Hf3CrN4 (R-3m)

Hf3CrN4 was derived from Ti3CrN4 (R-3m; itself made from TiN by substitution) by replacing Ti by Hf.

PBEsol: plane-wave DFT (VASP), gave the structure
SevenNet-0: machine-learned potential, relaxed for itself

Computing times, on virtual CPUs of a shared AMD EPYC server
Method | k-points | One run
PBEsol (VASP) | 14×14×14 | not given
r2SCAN (VASP) | 14×14×14 | not given
rMS-RPBEl (VASP) | 14×14×14 | not given
HSE06 (VASP) | 8×8×8 | not given
SevenNet-0 | n/a | under 1 s on 1 CPU
PBEsol+DMFT (w2dynamics) | 12×12×12 | 9.5 min on 8 CPUs
One run is the wall time to compute the 8-atom cell from scratch, at fixed geometry with those k-points, plus any analysis of its bands, orbitals and charges, which differs between methods. DMFT's k-points and times are for primitive cells, which can have fewer atoms, and one run covers its bands and all the iterations of its loop.

The density of states is a broadened average over interpolated bands, and can be 20% or more from the value at the Fermi level itself. The spins were started parallel, and another order may lie lower.

The crystal is trigonal (R-3m). Its primitive cell in extended XYZ format, in Å:
8
Lattice="1.5739 2.726 0 -1.5739 2.726 0 0 -1.8174 9.8538" pbc="T T T"
N 0 1.817 8.525
N 0 3.635 5.994
N 0 0 3.86
N 0 1.817 1.329
Hf 0 0 0
Hf 0 0 7.226
Hf 0 3.635 2.628
Cr 0 1.817 4.927

At 0 K, SevenNet-0 finds no imaginary vibration in a supercell of 32 atoms.

Property | PBEsol | SevenNet-0
Formation energy (eV/atom) | −1.623 | −1.427
Spin moment per atom (μB) | 0.23 | n/a
Volume per atom (Å³) | 10.57 | 10.89
Bulk modulus (GPa) | n/a | 236
Density of states at E_F (states/eV per atom) | 0.27 | n/a

It has no band gap in PBEsol, and the states at the Fermi level are mainly Hf d and Cr d. Dynamical mean-field theory (PBEsol+DMFT in w2dynamics; U = 5.7 eV and J = 0.7 eV on Cr d; a static U of 6 eV on N p) describes the paramagnet at 600 K. Such results depend on U and J, and some true Mott insulators stay metals. The paramagnet is a bad metal, in which d electrons of Cr scatter too strongly to form quasiparticles, so it has no mass enhancement. It has unscreened d moments of up to 1.8 μB.